Relaxed structures: CsKSb3

In CsKSb3, one K atom in 6 was replaced by Rb or Sr. All runs used one cell of 30 atoms, in which the atoms and the lattice relaxed.

CsKSb3 (Fmmm), relaxed in r2SCAN+rVV10:
{"group": "Fmmm", "cell": {"a": 9.004, "b": 10.886, "c": 17.401}, "sites": [["Cs", "8f", 0.25, 0.25, 0.25], ["K", "8h", 0, 0.234, 0], ["Sb", "8i", 0, 0, 0.1543], ["Sb", "16n", 0.2261, 0, 0.4201]]}

Rb substituting for K in CsKSb3 (Fmmm), 1 in 6, relaxed in r2SCAN:
{"group": "Fmm2", "cell": {"a": 17.675, "b": 27.877, "c": 10.989}, "sites": [["Cs", "8b", 0.25, 0.25, 0.4159], ["Cs", "16e", 0.2488, 0.0839, 0.418], ["K", "4a", 0, 0, 0.9056], ["K", "8c", 0, 0.167, 0.4028], ["K", "8c", 0, 0.1675, 0.9288], ["Rb", "4a", 0, 0, 0.4256], ["Sb", "8d", 0.1535, 0, 0.6709], ["Sb", "16e", 0.0786, 0.08, 0.1631], ["Sb", "16e", 0.0787, 0.2442, 0.6657], ["Sb", "16e", 0.0787, 0.0881, 0.6701], ["Sb", "16e", 0.1535, 0.1678, 0.1662]]}

Rb substituting for K in CsKSb3 (Fmmm), 1 in 6, relaxed in PBEsol:
{"group": "Fmm2", "cell": {"a": 17.188, "b": 26.228, "c": 11.004}, "sites": [["Cs", "8b", 0.25, 0.25, 0.416], ["Cs", "16e", 0.2487, 0.0837, 0.4178], ["K", "4a", 0, 0, 0.8952], ["K", "8c", 0, 0.1668, 0.3934], ["K", "8c", 0, 0.1675, 0.9388], ["Rb", "4a", 0, 0, 0.4369], ["Sb", "8d", 0.1548, 0, 0.6706], ["Sb", "16e", 0.0807, 0.0723, 0.1625], ["Sb", "16e", 0.0808, 0.0955, 0.6699], ["Sb", "16e", 0.0808, 0.2371, 0.666], ["Sb", "16e", 0.1546, 0.1675, 0.1663]]}

Rb substituting for K in CsKSb3 (Fmmm), 1 in 6, relaxed in r2SCAN+rVV10:
{"group": "Fmm2", "cell": {"a": 17.356, "b": 27.11, "c": 10.95}, "sites": [["Cs", "8b", 0.25, 0.25, 0.4158], ["Cs", "16e", 0.2485, 0.0838, 0.418], ["K", "4a", 0, 0, 0.9023], ["K", "8c", 0, 0.1668, 0.3998], ["K", "8c", 0, 0.1675, 0.932], ["Rb", "4a", 0, 0, 0.4296], ["Sb", "8d", 0.1552, 0, 0.671], ["Sb", "16e", 0.0801, 0.077, 0.1628], ["Sb", "16e", 0.0801, 0.2416, 0.6657], ["Sb", "16e", 0.0801, 0.091, 0.6702], ["Sb", "16e", 0.1551, 0.1676, 0.1661]]}

Sr substituting for K in CsKSb3 (Fmmm), 1 in 6, relaxed in r2SCAN:
{"group": "Fmm2", "cell": {"a": 17.834, "b": 27.082, "c": 10.778}, "sites": [["Cs", "8b", 0.25, 0.25, 0.4207], ["Cs", "16e", 0.2452, 0.0831, 0.9132], ["K", "4a", 0, 0, 0.8996], ["K", "8c", 0, 0.1649, 0.936], ["K", "8c", 0, 0.1682, 0.4007], ["Sb", "8d", 0.1479, 0, 0.6519], ["Sb", "16e", 0.0778, 0.2429, 0.6681], ["Sb", "16e", 0.078, 0.0928, 0.6575], ["Sb", "16e", 0.0786, 0.0714, 0.1761], ["Sb", "16e", 0.1491, 0.1648, 0.1712], ["Sr", "4a", 0, 0, 0.4381]]}

Sr substituting for K in CsKSb3 (Fmmm), 1 in 6, relaxed in PBEsol:
{"group": "Fmm2", "cell": {"a": 17.287, "b": 25.894, "c": 10.76}, "sites": [["Cs", "8b", 0.25, 0.25, 0.419], ["Cs", "16e", 0.2452, 0.0834, 0.9136], ["K", "4a", 0, 0, 0.8945], ["K", "8c", 0, 0.1652, 0.9424], ["K", "8c", 0, 0.1691, 0.3919], ["Sb", "8d", 0.1495, 0, 0.6541], ["Sb", "16e", 0.0804, 0.2359, 0.6671], ["Sb", "16e", 0.0805, 0.099, 0.6569], ["Sb", "16e", 0.0809, 0.067, 0.1791], ["Sb", "16e", 0.1517, 0.1659, 0.1693], ["Sr", "4a", 0, 0, 0.4467]]}

Sr substituting for K in CsKSb3 (Fmmm), 1 in 6, relaxed in r2SCAN+rVV10:
{"group": "Fmm2", "cell": {"a": 17.509, "b": 26.574, "c": 10.719}, "sites": [["Cs", "8b", 0.25, 0.25, 0.4204], ["Cs", "16e", 0.2451, 0.0832, 0.9135], ["K", "4a", 0, 0, 0.8979], ["K", "8c", 0, 0.1649, 0.938], ["K", "8c", 0, 0.1685, 0.3978], ["Sb", "8d", 0.1494, 0, 0.6533], ["Sb", "16e", 0.0793, 0.2401, 0.6679], ["Sb", "16e", 0.0794, 0.095, 0.6575], ["Sb", "16e", 0.08, 0.0701, 0.1761], ["Sb", "16e", 0.1509, 0.1655, 0.1708], ["Sr", "4a", 0, 0, 0.4399]]}
